Relaxed structures: TiSn3S5Se3

In TiSn3S5Se3, one Ti atom in 4 was replaced by Sc, Zr or Nb. All runs used one cell of 48 atoms, in which the atoms and the lattice relaxed.

TiSn3S5Se3 (Pm), relaxed in r2SCAN+D3(BJ):
{"group": "Pm", "cell": {"a": 6.408, "b": 3.66, "c": 11.991, "beta": 91.12}, "sites": [["S", "1a", 0.3288, 0, 0.38], ["S", "1b", 0.151, 0.5, 0.6078], ["S", "1b", 0.1701, 0.5, 0.1236], ["S", "1b", 0.8262, 0.5, 0.881], ["S", "1b", 0.8434, 0.5, 0.3837], ["Se", "1a", 0.3243, 0, 0.8662], ["Se", "1a", 0.6679, 0, 0.1368], ["Se", "1a", 0.6879, 0, 0.6264], ["Sn", "1a", 0.9975, 0, 0.0027], ["Sn", "1b", 0.4963, 0.5, 0.5028], ["Sn", "1b", 0.4969, 0.5, 0.0013], ["Ti", "1a", 0.0095, 0, 0.4876]]}

TiSn3S5Se3 (Pm), relaxed in rVV10:
{"group": "Pm", "cell": {"a": 6.578, "b": 3.74, "c": 11.669, "beta": 91.1}, "sites": [["S", "1a", 0.3207, 0, 0.3764], ["S", "1b", 0.1462, 0.5, 0.6117], ["S", "1b", 0.1722, 0.5, 0.129], ["S", "1b", 0.8287, 0.5, 0.8752], ["S", "1b", 0.8455, 0.5, 0.3799], ["Se", "1a", 0.3251, 0, 0.8581], ["Se", "1a", 0.6685, 0, 0.1432], ["Se", "1a", 0.6956, 0, 0.6322], ["Sn", "1a", 0.9993, 0, 0.0029], ["Sn", "1b", 0.4917, 0.5, 0.5066], ["Sn", "1b", 0.4983, 0.5, 0.0002], ["Ti", "1a", 0.0082, 0, 0.4846]]}

TiSn3S5Se3 (Pm), relaxed in r2SCAN+rVV10:
{"group": "Pm", "cell": {"a": 6.412, "b": 3.663, "c": 12.024, "beta": 91.12}, "sites": [["S", "1a", 0.3289, 0, 0.3802], ["S", "1b", 0.151, 0.5, 0.6078], ["S", "1b", 0.1701, 0.5, 0.1234], ["S", "1b", 0.8262, 0.5, 0.8811], ["S", "1b", 0.8435, 0.5, 0.3838], ["Se", "1a", 0.3243, 0, 0.8663], ["Se", "1a", 0.6679, 0, 0.1366], ["Se", "1a", 0.6879, 0, 0.6263], ["Sn", "1a", 0.9975, 0, 0.0027], ["Sn", "1b", 0.4963, 0.5, 0.503], ["Sn", "1b", 0.4969, 0.5, 0.0012], ["Ti", "1a", 0.0095, 0, 0.4876]]}

TiSn3S5Se3 (Pm), relaxed in HSE06+D3(BJ):
{"group": "Pm", "cell": {"a": 6.329, "b": 3.616, "c": 11.568, "beta": 91.12}, "sites": [["S", "1a", 0.328, 0, 0.3762], ["S", "1b", 0.1502, 0.5, 0.6125], ["S", "1b", 0.1707, 0.5, 0.1274], ["S", "1b", 0.8273, 0.5, 0.8769], ["S", "1b", 0.845, 0.5, 0.3796], ["Se", "1a", 0.3237, 0, 0.8613], ["Se", "1a", 0.6676, 0, 0.1406], ["Se", "1a", 0.687, 0, 0.6307], ["Sn", "1a", 0.9979, 0, 0.0029], ["Sn", "1b", 0.4971, 0.5, 0.0005], ["Sn", "1b", 0.4971, 0.5, 0.5017], ["Ti", "1a", 0.0083, 0, 0.4897]]}

Sc substituting for Ti in TiSn3S5Se3 (Pm), 1 in 4, relaxed in r2SCAN+D3(BJ):
48
Lattice="-6.4319 7.3698 0.0977 -6.4319 -7.3698 0.0977 6.2585 0 11.6917" pbc="T T T"
Sn -0.016 0 0.049
Sn -6.446 -3.685 0.128
Sn -3.234 -1.843 0.062
Sn -6.446 0 0.112
Sn -3.234 1.843 0.062
Sn -6.446 3.685 0.128
Sn -9.667 -1.841 0.157
Sn -9.667 1.841 0.157
S -5.347 -1.84 1.545
S -5.347 1.84 1.545
S -5.344 -5.523 1.56
S -5.344 5.523 1.56
Se -2.153 0 1.675
Se -8.58 -3.677 1.765
Se -8.566 0 1.758
Se -8.58 3.677 1.765
S 2.13 0 4.404
S -4.409 -3.685 4.516
S -1.136 -1.965 4.501
S -4.414 0 4.533
S -1.136 1.965 4.501
S -4.409 3.685 4.516
S -7.494 -1.824 4.625
S -7.494 1.824 4.625
Sc -0.053 0 5.811
Ti -6.448 -3.686 5.874
Sn -3.31 -1.854 5.939
Ti -6.468 0 5.882
Sn -3.31 1.854 5.939
Ti -6.448 3.686 5.874
Sn -3.317 -5.535 5.955
Sn -3.317 5.535 5.955
S 0.929 -1.951 7.202
S 0.929 1.951 7.202
S -5.559 -1.831 7.261
S -5.559 1.831 7.261
Se -2.119 -3.698 7.43
Se -2.119 3.698 7.43
Se -8.528 0 7.54
Se -2.225 0 7.471
Se 1.932 0 10.148
Se 1.926 -3.69 10.151
Se 1.926 3.69 10.151
Se -4.523 0 10.258
S -1.279 -5.53 10.394
S -1.281 -1.846 10.377
S -1.281 1.846 10.377
S -1.279 5.53 10.394

Sc substituting for Ti in TiSn3S5Se3 (Pm), 1 in 4, relaxed in rVV10:
48
Lattice="-6.5871 7.5248 0.1106 -6.5871 -7.5248 0.1106 6.3834 0 11.5119" pbc="T T T"
Sn -6.593 -3.763 0.143
Sn -3.306 -1.881 0.057
Sn -6.593 0 0.116
Sn -0.008 0 0.061
Sn -3.306 1.881 0.057
Sn -6.593 3.763 0.143
S -5.459 -5.639 1.604
S -5.465 -1.876 1.579
S -5.465 1.876 1.579
S -5.459 5.639 1.604
Se -2.204 0 1.715
Se -8.786 -3.75 1.812
Se -8.762 0 1.8
Se -8.786 3.75 1.812
S 2.153 0 4.307
S -4.544 -3.764 4.43
S -1.165 -2.012 4.416
S -1.165 2.012 4.416
S -4.544 3.764 4.43
S -7.659 -1.858 4.545
S -4.539 0 4.457
S -7.659 1.858 4.545
Ti -6.618 -3.764 5.723
Sc -0.067 0 5.711
Ti -6.618 3.764 5.723
Ti -6.626 0 5.77
Sn -3.46 -5.657 5.94
Sn -3.44 -1.896 5.928
Sn -3.44 1.896 5.928
Sn -3.46 5.657 5.94
S 0.889 -1.989 7.126
S 0.889 1.989 7.126
S -5.741 -1.872 7.201
S -5.741 1.872 7.201
Se -2.153 -3.784 7.38
Se -2.248 0 7.435
Se -2.153 3.784 7.38
Se -8.713 0 7.501
Se 1.945 -3.769 9.931
Se 1.957 0 9.927
Se 1.945 3.769 9.931
Se -4.665 0 10.054
S -1.323 -5.648 10.199
S -1.328 -1.889 10.17
S -1.328 1.889 10.17
S -1.323 5.648 10.199
Sn -3.511 -1.88 11.674
Sn -3.511 1.88 11.674

Sc substituting for Ti in TiSn3S5Se3 (Pm), 1 in 4, relaxed in r2SCAN+rVV10:
48
Lattice="-6.4373 7.3753 0.0966 -6.4373 -7.3753 0.0966 6.2661 0 11.7153" pbc="T T T"
Sn -0.017 0 0.048
Sn -6.453 -3.687 0.126
Sn -3.238 -1.844 0.061
Sn -6.453 0 0.11
Sn -3.238 1.844 0.061
Sn -6.453 3.687 0.126
Sn -9.676 -1.842 0.155
Sn -9.676 1.842 0.155
S -5.353 -1.841 1.546
S -5.353 1.841 1.546
S -5.35 -5.527 1.56
S -5.35 5.527 1.56
Se -2.156 0 1.676
Se -8.589 -3.68 1.765
Se -8.574 0 1.758
Se -8.589 3.68 1.765
S 2.135 0 4.413
S -4.411 -3.687 4.524
S -1.136 -1.966 4.511
S -4.416 0 4.543
S -1.136 1.966 4.511
S -4.411 3.687 4.524
S -7.497 -1.825 4.634
S -7.497 1.825 4.634
Sc -0.051 0 5.823
Ti -6.452 -3.694 5.883
Ti -6.472 0 5.894
Ti -6.452 3.694 5.883
Sn -3.315 -5.539 5.964
Sn -3.313 -1.855 5.955
Sn -3.313 1.855 5.955
Sn -3.315 5.539 5.964
S 0.934 -1.953 7.215
S 0.934 1.953 7.215
S -5.563 -1.834 7.275
S -5.563 1.834 7.275
Se -2.118 -3.701 7.444
Se -2.118 3.701 7.444
Se -2.224 0 7.487
Se -8.534 0 7.553
Se 1.929 -3.692 10.171
Se 1.935 0 10.168
Se 1.929 3.692 10.171
Se -4.525 0 10.276
S -1.279 -5.534 10.413
S -1.281 -1.848 10.396
S -1.281 1.848 10.396
S -1.279 5.534 10.413

Zr substituting for Ti in TiSn3S5Se3 (Pm), 1 in 4, relaxed in r2SCAN+D3(BJ):
48
Lattice="-6.4244 7.3475 0.0693 -6.4244 -7.3475 0.0693 6.3016 0 11.9681" pbc="T T T"
Sn -3.237 -1.838 0.047
Sn -0.022 0 0.038
Sn -3.237 1.838 0.047
Sn -6.445 -3.674 0.099
Sn -9.661 -1.837 0.115
Sn -6.444 0 0.091
Sn -9.661 1.837 0.115
Sn -6.445 3.674 0.099
S -5.35 -5.509 1.537
S -5.35 -1.836 1.531
S -5.35 1.836 1.531
S -5.35 5.509 1.537
Se -8.579 -3.668 1.725
Se -8.57 0 1.72
Se -2.158 0 1.659
Se -8.579 3.668 1.725
S 2.173 0 4.525
S -4.362 -3.694 4.628
S -1.105 -1.946 4.597
S -4.355 0 4.638
S -1.105 1.946 4.597
S -4.362 3.694 4.628
S -7.459 -1.821 4.699
S -7.459 1.821 4.699
Ti -6.434 0 5.926
Zr -0.022 0 5.861
Ti -6.401 -3.6 5.961
Ti -6.401 3.6 5.961
Sn -3.291 -5.506 6.114
Sn -3.282 -1.851 6.062
Sn -3.282 1.851 6.062
Sn -3.291 5.506 6.114
S 0.936 -1.917 7.341
S 0.936 1.917 7.341
S -5.527 -1.823 7.372
S -5.527 1.823 7.372
Se -2.077 -3.667 7.563
Se -8.489 0 7.632
Se -2.172 0 7.606
Se -2.077 3.667 7.563
Se 1.971 -3.677 10.411
Se 1.976 0 10.409
Se 1.971 3.677 10.411
Se -4.462 0 10.486
S -1.23 -5.511 10.627
S -1.23 -1.838 10.618
S -1.23 1.838 10.618
S -1.23 5.511 10.627

Zr substituting for Ti in TiSn3S5Se3 (Pm), 1 in 4, relaxed in rVV10:
48
Lattice="-6.5883 7.5018 0.0742 -6.5883 -7.5018 0.0742 6.45 0 11.6842" pbc="T T T"
Sn -3.307 -1.877 0.04
Sn -0.009 0 0.047
Sn -3.307 1.877 0.04
Sn -6.594 -3.751 0.104
Sn -6.592 0 0.091
Sn -6.594 3.751 0.104
S -5.468 -5.622 1.568
S -5.469 -1.874 1.558
S -5.469 1.874 1.558
S -5.468 5.622 1.568
Se -2.206 0 1.698
Se -8.791 -3.742 1.763
Se -8.773 0 1.754
Se -8.791 3.742 1.763
S 2.179 0 4.355
S -4.521 -3.753 4.493
S -1.13 -1.978 4.455
S -7.64 -1.858 4.549
S -4.506 0 4.507
S -7.64 1.858 4.549
S -1.13 1.978 4.455
S -4.521 3.753 4.493
Ti -6.618 -3.72 5.732
Zr -0.005 0 5.713
Ti -6.618 3.72 5.732
Ti -6.57 0 5.788
Sn -3.402 -5.622 5.997
Sn -3.445 -1.892 6.028
Sn -3.445 1.892 6.028
Sn -3.402 5.622 5.997
S 0.923 -1.949 7.201
S 0.923 1.949 7.201
S -5.728 -1.868 7.26
S -5.728 1.868 7.26
Se -2.086 -3.754 7.455
Se -8.679 0 7.515
Se -2.179 0 7.507
Se -2.086 3.754 7.455
Se 2.018 -3.755 10.079
Se 2.025 0 10.078
Se 2.018 3.755 10.079
Se -4.587 0 10.163
S -1.258 -5.63 10.32
S -1.256 -1.879 10.304
S -1.256 1.879 10.304
S -1.258 5.63 10.32
Sn -3.445 -1.875 11.793
Sn -3.445 1.875 11.793

Zr substituting for Ti in TiSn3S5Se3 (Pm), 1 in 4, relaxed in r2SCAN+rVV10:
48
Lattice="-6.4293 7.3522 0.0685 -6.4293 -7.3522 0.0685 6.3081 0 11.9976" pbc="T T T"
Sn -3.239 -1.839 0.046
Sn -0.022 0 0.038
Sn -3.239 1.839 0.046
Sn -6.451 -3.676 0.098
Sn -9.669 -1.838 0.113
Sn -6.45 0 0.089
Sn -9.669 1.838 0.113
Sn -6.451 3.676 0.098
S -5.354 -5.513 1.538
S -5.354 -1.837 1.532
S -5.354 1.837 1.532
S -5.354 5.513 1.538
Se -8.586 -3.67 1.725
Se -8.577 0 1.721
Se -2.16 0 1.661
Se -8.586 3.67 1.725
S 2.177 0 4.539
S -4.364 -3.698 4.641
S -1.103 -1.946 4.607
S -4.356 0 4.648
S -1.103 1.946 4.607
S -4.364 3.698 4.641
S -7.464 -1.82 4.712
S -7.464 1.82 4.712
Zr -0.015 0 5.883
Ti -6.413 -3.598 5.964
Ti -6.429 0 5.951
Ti -6.413 3.598 5.964
Sn -3.296 -5.51 6.134
Sn -3.281 -1.853 6.074
Sn -3.281 1.853 6.074
Sn -3.296 5.51 6.134
S 0.936 -1.92 7.361
S -5.53 -1.824 7.388
S -5.53 1.824 7.388
S 0.936 1.92 7.361
Se -2.075 -3.668 7.579
Se -8.495 0 7.65
Se -2.174 0 7.621
Se -2.075 3.668 7.579
Se 1.975 -3.679 10.438
Se 1.979 0 10.435
Se 1.975 3.679 10.438
Se -4.464 0 10.511
S -1.23 -1.839 10.644
S -1.23 1.839 10.644
S -1.23 -5.515 10.652
S -1.23 5.515 10.652

Zr substituting for Ti in TiSn3S5Se3 (Pm), 1 in 4, relaxed in HSE06+D3(BJ):
48
Lattice="-6.3463 7.2617 0.0629 -6.3463 -7.2617 0.0629 6.2321 0 11.5333" pbc="T T T"
Sn -3.195 -1.818 0.035
Sn -0.02 0 0.043
Sn -3.195 1.818 0.035
Sn -6.364 -3.631 0.094
Sn -9.541 -1.815 0.095
Sn -6.362 0 0.081
Sn -9.541 1.815 0.095
Sn -6.364 3.631 0.094
S -5.281 -5.444 1.524
S -5.281 -1.814 1.516
S -5.281 1.814 1.516
S -5.281 5.444 1.524
Se -2.135 0 1.643
Se -8.477 -3.622 1.701
Se -8.464 0 1.694
Se -8.477 3.622 1.701
S 2.15 0 4.31
S -4.312 -3.649 4.41
S -1.077 -1.929 4.378
S -4.309 0 4.416
S -1.077 1.929 4.378
S -4.312 3.649 4.41
S -7.355 -1.797 4.477
S -7.355 1.797 4.477
Ti -6.354 0 5.74
Zr -0.018 0 5.658
Ti -6.335 -3.556 5.763
Sn -3.235 -1.828 5.821
Sn -3.235 1.828 5.821
Ti -6.335 3.556 5.763
Sn -3.241 -5.439 5.876
Sn -3.241 5.439 5.876
S 0.924 -1.9 7.127
S 0.924 1.9 7.127
S -5.464 -1.8 7.161
S -5.464 1.8 7.161
Se -2.054 -3.619 7.337
Se -2.054 3.619 7.337
Se -8.394 0 7.402
Se -2.152 0 7.374
Se 1.953 -3.636 9.974
Se -4.407 0 10.043
Se 1.959 0 9.97
Se 1.953 3.636 9.974
S -1.201 -5.447 10.189
S -1.2 -1.817 10.177
S -1.2 1.817 10.177
S -1.201 5.447 10.189

Nb substituting for Ti in TiSn3S5Se3 (Pm), 1 in 4, relaxed in r2SCAN+D3(BJ):
48
Lattice="-6.4324 7.3277 0.0199 -6.4324 -7.3277 0.0199 6.3929 0 11.9809" pbc="T T T"
Sn -9.667 -1.832 0.045
Sn -3.239 -1.832 0.022
Sn -0.017 0 0.021
Sn -9.667 1.832 0.045
Sn -3.239 1.832 0.022
Sn -6.45 -3.662 0.054
Sn -6.447 0 0.056
Sn -6.45 3.662 0.054
S -5.362 -5.499 1.489
S -5.361 -1.833 1.497
S -5.361 1.833 1.497
S -5.362 5.499 1.489
Se -2.165 0 1.635
Se -8.594 -3.664 1.665
Se -8.598 0 1.668
Se -8.594 3.664 1.665
S -1.027 -1.862 4.54
S -1.027 1.862 4.54
S -4.356 -3.655 4.58
S -7.446 -1.844 4.646
S -4.38 0 4.601
S 2.105 0 4.558
S -7.446 1.844 4.646
S -4.356 3.655 4.58
Nb -0.051 0 5.601
Ti -6.49 0 5.81
Ti -6.298 -3.583 6.026
Sn -3.275 -1.826 6.033
Sn -3.275 1.826 6.033
Ti -6.298 3.583 6.026
Sn -3.243 -5.468 6.082
Sn -3.243 5.468 6.082
S 0.939 -1.82 7.272
S 0.939 1.82 7.272
S -5.48 -1.812 7.356
S -5.48 1.812 7.356
Se -2.01 -3.627 7.526
Se -1.974 0 7.487
Se -2.01 3.627 7.526
Se -8.453 0 7.565
Se 2.071 -3.664 10.392
Se -4.354 0 10.408
Se 2.068 0 10.39
Se 2.071 3.664 10.392
S -1.136 -5.491 10.577
S -1.135 -1.83 10.584
S -1.135 1.83 10.584
S -1.136 5.491 10.577

Nb substituting for Ti in TiSn3S5Se3 (Pm), 1 in 4, relaxed in rVV10:
48
Lattice="-6.5847 7.4874 0.0175 -6.5847 -7.4874 0.0175 6.5481 0 11.8053" pbc="T T T"
Sn -9.889 -1.872 0.035
Sn -0.009 0 0.014
Sn -9.889 1.872 0.035
Sn -6.596 -3.741 0.054
Sn -6.592 0 0.059
Sn -6.596 3.741 0.054
S -5.479 -5.621 1.511
S -5.476 -1.874 1.522
S -5.476 1.874 1.522
S -5.479 5.621 1.511
Se -8.793 -3.746 1.694
Se -8.8 0 1.701
Se -2.219 0 1.654
Se -8.793 3.746 1.694
S -1.02 -1.883 4.418
S -1.02 1.883 4.418
S -4.482 -3.739 4.474
S -4.517 0 4.488
S 2.13 0 4.472
S -4.482 3.739 4.474
S -7.605 -1.877 4.561
S -7.605 1.877 4.561
Nb -0.066 0 5.474
Ti -6.657 0 5.68
Ti -6.419 -3.594 5.932
Sn -3.346 -1.863 5.932
Sn -3.346 1.863 5.932
Ti -6.419 3.594 5.932
Sn -3.376 -5.591 6.074
Sn -3.376 5.591 6.074
S 0.902 -1.889 7.208
S 0.902 1.889 7.208
S -5.622 -1.84 7.281
S -5.622 1.84 7.281
Se -1.999 0 7.42
Se -2.028 -3.697 7.455
Se -8.62 0 7.521
Se -2.028 3.697 7.455
Se 2.127 -3.746 10.169
Se -4.446 0 10.182
Se 2.113 0 10.161
Se 2.127 3.746 10.169
S -1.147 -5.607 10.36
S -1.15 -1.868 10.376
S -1.15 1.868 10.376
S -1.147 5.607 10.36
Sn 3.237 -1.871 11.809
Sn 3.237 1.871 11.809

Nb substituting for Ti in TiSn3S5Se3 (Pm), 1 in 4, relaxed in r2SCAN+rVV10:
48
Lattice="-6.4371 7.3325 0.0195 -6.4371 -7.3325 0.0195 6.3984 0 12.01" pbc="T T T"
Sn -9.674 -1.833 0.044
Sn -3.241 -1.833 0.02
Sn -0.017 0 0.02
Sn -9.674 1.833 0.044
Sn -3.241 1.833 0.02
Sn -6.455 -3.665 0.052
Sn -6.452 0 0.055
Sn -6.455 3.665 0.052
S -5.366 -5.503 1.491
S -5.364 -1.834 1.498
S -5.364 1.834 1.498
S -5.366 5.503 1.491
Se -2.166 0 1.637
Se -8.601 -3.667 1.665
Se -8.604 0 1.669
Se -8.601 3.667 1.665
S -4.36 -3.658 4.592
S -1.027 -1.863 4.552
S -4.383 0 4.613
S 2.107 0 4.57
S -1.027 1.863 4.552
S -4.36 3.658 4.592
S -7.451 -1.845 4.659
S -7.451 1.845 4.659
Nb -0.051 0 5.615
Ti -6.495 0 5.824
Ti -6.303 -3.585 6.04
Sn -3.277 -1.827 6.048
Sn -3.277 1.827 6.048
Ti -6.303 3.585 6.04
Sn -3.246 -5.471 6.099
Sn -3.246 5.471 6.099
S 0.939 -1.821 7.289
S 0.939 1.821 7.289
S -5.484 -1.813 7.373
S -5.484 1.813 7.373
Se -2.011 -3.629 7.543
Se -1.974 0 7.504
Se -2.011 3.629 7.543
Se -8.459 0 7.582
Se 2.074 -3.666 10.418
Se -4.355 0 10.434
Se 2.07 0 10.416
Se 2.074 3.666 10.418
S -1.135 -5.495 10.603
S -1.135 -1.831 10.61
S -1.135 1.831 10.61
S -1.135 5.495 10.603
